Relaxed structures: Ba2AgSbO6

One point defect at a time was put into Ba2AgSbO6: O vacancy (5-fold site); Sb vacancy. The perfect cell has 50 atoms. Its lattice was held, and the atoms relaxed.

Ba2AgSbO6 (I4/m), relaxed in r2SCAN+D3(BJ):
{"group": "I4/m", "cell": {"a": 5.616, "c": 9.142}, "sites": [["Ag", "2a", 0, 0, 0], ["Ba", "4d", 0, 0.5, 0.25], ["O", "4e", 0, 0, 0.2883], ["O", "8h", 0.2016, 0.2982, 0.5], ["Sb", "2b", 0, 0, 0.5]]}

A neutral O vacancy (5-fold site) in Ba2AgSbO6 (I4/m), 50-atom cell, relaxed in HSE06:
{"group": "I4", "cell": {"a": 12.487, "c": 9.305}, "sites": [["Ag", "2a", 0, 0, 0.9918], ["Ag", "8c", 0.0996, 0.2981, 0.5036], ["Ba", "4b", 0, 0.5, 0.2509], ["Ba", "8c", 0.1009, 0.7951, 0.2409], ["Ba", "8c", 0.1065, 0.7899, 0.7478], ["O", "2a", 0, 0, 0.2885], ["O", "8c", 0.0329, 0.1497, 0.5402], ["O", "8c", 0.0433, 0.6259, 0.5054], ["O", "8c", 0.0582, 0.6784, 0.9959], ["O", "8c", 0.0823, 0.1364, 0.9886], ["O", "8c", 0.0979, 0.2922, 0.2053], ["O", "8c", 0.0997, 0.3025, 0.7877], ["O", "8c", 0.2218, 0.7575, 0.4925], ["Sb", "2a", 0, 0, 0.4916], ["Sb", "8c", 0.0992, 0.2991, 0.9958]]}

A neutral O vacancy (5-fold site) in Ba2AgSbO6 (I4/m), 50-atom cell, relaxed in PBEsol:
{"group": "I4", "cell": {"a": 12.504, "c": 9.207}, "sites": [["Ag", "2a", 0, 0, 0.993], ["Ag", "8c", 0.0998, 0.2989, 0.5032], ["Ba", "4b", 0, 0.5, 0.2501], ["Ba", "8c", 0.0997, 0.7956, 0.2445], ["Ba", "8c", 0.1071, 0.7908, 0.747], ["O", "2a", 0, 0, 0.2823], ["O", "8c", 0.0306, 0.1515, 0.5387], ["O", "8c", 0.0418, 0.6217, 0.503], ["O", "8c", 0.0598, 0.6826, 0.9982], ["O", "8c", 0.0865, 0.1352, 0.9906], ["O", "8c", 0.0985, 0.302, 0.7837], ["O", "8c", 0.0991, 0.2933, 0.2101], ["O", "8c", 0.2189, 0.7586, 0.4904], ["Sb", "2a", 0, 0, 0.49], ["Sb", "8c", 0.099, 0.2987, 0.9962]]}

A neutral O vacancy (5-fold site) in Ba2AgSbO6 (I4/m), 50-atom cell, relaxed in r2SCAN:
{"group": "I4", "cell": {"a": 12.588, "c": 9.212}, "sites": [["Ag", "2a", 0, 0, 0.0065], ["Ag", "8c", 0.0996, 0.7014, 0.4971], ["Ba", "4b", 0, 0.5, 0.2501], ["Ba", "8c", 0.1003, 0.2047, 0.7558], ["Ba", "8c", 0.1062, 0.2092, 0.2522], ["O", "2a", 0, 0, 0.7174], ["O", "8c", 0.0322, 0.8509, 0.4636], ["O", "8c", 0.0443, 0.3738, 0.4973], ["O", "8c", 0.0574, 0.3218, 0.0017], ["O", "8c", 0.0822, 0.8626, 0.0097], ["O", "8c", 0.0987, 0.7066, 0.7909], ["O", "8c", 0.0988, 0.6985, 0.2149], ["O", "8c", 0.2229, 0.2435, 0.5075], ["Sb", "2a", 0, 0, 0.5112], ["Sb", "8c", 0.0991, 0.7013, 0.0035]]}

A neutral O vacancy (5-fold site) in Ba2AgSbO6 (I4/m), 50-atom cell, relaxed in r2SCAN+D3(BJ):
{"group": "I4", "cell": {"a": 12.558, "c": 9.142}, "sites": [["Ag", "2a", 0, 0, 0.0065], ["Ag", "8c", 0.0996, 0.7013, 0.4974], ["Ba", "4b", 0, 0.5, 0.2501], ["Ba", "8c", 0.1002, 0.2046, 0.7548], ["Ba", "8c", 0.106, 0.209, 0.2522], ["O", "2a", 0, 0, 0.7194], ["O", "8c", 0.0322, 0.8507, 0.4649], ["O", "8c", 0.0445, 0.3735, 0.4976], ["O", "8c", 0.0573, 0.3221, 0.0013], ["O", "8c", 0.0819, 0.8626, 0.0096], ["O", "8c", 0.0987, 0.6987, 0.216], ["O", "8c", 0.0987, 0.7065, 0.7893], ["O", "8c", 0.2233, 0.2436, 0.5072], ["Sb", "2a", 0, 0, 0.5119], ["Sb", "8c", 0.099, 0.7014, 0.0033]]}

A neutral Sb vacancy in Ba2AgSbO6 (I4/m), 50-atom cell, spin-polarized, relaxed in HSE06:
{"group": "I4/m", "cell": {"a": 12.487, "c": 9.305}, "sites": [["Ag", "2a", 0, 0, 0], ["Ag", "8h", 0.1026, 0.3042, 0.5], ["Ba", "4d", 0, 0.5, 0.25], ["Ba", "16i", 0.0966, 0.806, 0.2514], ["O", "4e", 0, 0, 0.2138], ["O", "8h", 0.0359, 0.164, 0.5], ["O", "8h", 0.0381, 0.6191, 0.5], ["O", "8h", 0.0584, 0.6835, 0], ["O", "8h", 0.0848, 0.1375, 0], ["O", "8h", 0.2171, 0.762, 0.5], ["O", "16i", 0.1015, 0.2998, 0.2069], ["Sb", "8h", 0.1011, 0.3009, 0]]}

A neutral Sb vacancy in Ba2AgSbO6 (I4/m), 50-atom cell, spin-polarized, relaxed in PBEsol:
{"group": "I4/m", "cell": {"a": 12.504, "c": 9.207}, "sites": [["Ag", "2a", 0, 0, 0], ["Ag", "8h", 0.1023, 0.3046, 0.5], ["Ba", "4d", 0, 0.5, 0.25], ["Ba", "16i", 0.0956, 0.8068, 0.2633], ["O", "4e", 0, 0, 0.2163], ["O", "8h", 0.0365, 0.1651, 0.5], ["O", "8h", 0.0391, 0.6168, 0.5], ["O", "8h", 0.0593, 0.6864, 0], ["O", "8h", 0.0916, 0.1346, 0], ["O", "8h", 0.2175, 0.761, 0.5], ["O", "16i", 0.1002, 0.2992, 0.2119], ["Sb", "8h", 0.1002, 0.2978, 0]]}

A neutral Sb vacancy in Ba2AgSbO6 (I4/m), 50-atom cell, spin-polarized, relaxed in r2SCAN:
{"group": "I4/m", "cell": {"a": 12.588, "c": 9.212}, "sites": [["Ag", "2a", 0, 0, 0], ["Ag", "8h", 0.1023, 0.6957, 0.5], ["Ba", "4d", 0, 0.5, 0.25], ["Ba", "16i", 0.096, 0.1937, 0.2552], ["O", "4e", 0, 0, 0.2174], ["O", "8h", 0.0385, 0.8367, 0.5], ["O", "8h", 0.0398, 0.3801, 0.5], ["O", "8h", 0.0578, 0.3173, 0], ["O", "8h", 0.0851, 0.8615, 0], ["O", "8h", 0.2186, 0.2396, 0.5], ["O", "16i", 0.1011, 0.7002, 0.2103], ["Sb", "8h", 0.1007, 0.7, 0]]}

A neutral Sb vacancy in Ba2AgSbO6 (I4/m), 50-atom cell, spin-polarized, relaxed in r2SCAN+D3(BJ):
{"group": "I4/m", "cell": {"a": 12.558, "c": 9.142}, "sites": [["Ag", "2a", 0, 0, 0], ["Ag", "8h", 0.1022, 0.6962, 0.5], ["Ba", "4d", 0, 0.5, 0.25], ["Ba", "16i", 0.0958, 0.1938, 0.2558], ["O", "4e", 0, 0, 0.2187], ["O", "8h", 0.0391, 0.838, 0.5], ["O", "8h", 0.0401, 0.3794, 0.5], ["O", "8h", 0.0579, 0.3178, 0], ["O", "8h", 0.0846, 0.8615, 0], ["O", "8h", 0.219, 0.2399, 0.5], ["O", "16i", 0.101, 0.7003, 0.2116], ["Sb", "8h", 0.1006, 0.7001, 0]]}
